Monoclinic HfNbN2 from first principles

The starting structure is that of HfN (Fm-3m), with 1/2 of the Hf replaced by Nb in one ordered arrangement.

How was it computed?
Structure relaxed by r2SCAN in the program VASP. Relaxed separately: PBEsol (VASP) and the machine-learned potential PET-MAD-S 1.6.

Computing times, on virtual CPUs of a shared Intel Xeon server
Method | k-points | One run
r2SCAN (VASP) | 10×6×10 | 4.2 min on 16 CPUs
PBEsol (VASP) | 10×6×10 | 2.7 min on 8 CPUs
PET-MAD-S 1.6 | n/a | under 1 s on 1 CPU
One run is the wall time to compute the 12-atom cell from scratch, at fixed geometry with those k-points, plus any analysis of its bands, orbitals and charges, which differs between methods.

The density of states is a broadened average over interpolated bands, and can be 20% or more from the value at the Fermi level itself.

Where are the atoms?
The crystal is monoclinic (Cm). Its primitive cell in extended XYZ format, in Å:
12
Lattice="0.5949 -3.085 0 -1.7591 -0.3392 5.2049 -6.5678 0.3334 -5.227" pbc="T T T"
N -5.327 -2.627 -2.936
N -3.557 -0.686 -1.339
N -1.229 -1.837 0.311
N -6.562 -1.265 -0.483
N -4.21 -2.412 1.311
N -2.302 -0.444 3.089
Nb -5.977 -2.752 -5.073
Nb -0.594 -1.714 2.416
Nb -2.99 -0.577 0.89
Hf -4.226 -0.815 -3.496
Hf -3.477 -2.27 3.396
Hf -4.766 -2.519 -0.82

What is known of its stability?
At 0 K, PET-MAD-S 1.6 finds it unstable, with imaginary vibration in a supercell of 24 atoms (down to 55i cm⁻¹).

What does the calculation predict?
Method | Formation energy (eV/atom) | Volume per atom (Å³) | Bulk modulus (GPa) | Density of states within 0.4 eV of E_F (states/eV per atom)
r2SCAN | −1.614 | 11.15 | n/a | 0.32
PBEsol | −1.620 | 10.92 | n/a | 0.34
PET-MAD-S 1.6 | −1.579 | 11.27 | 231 | n/a

It has no band gap in r2SCAN, and the states at the Fermi level are mainly Nb d and Hf d.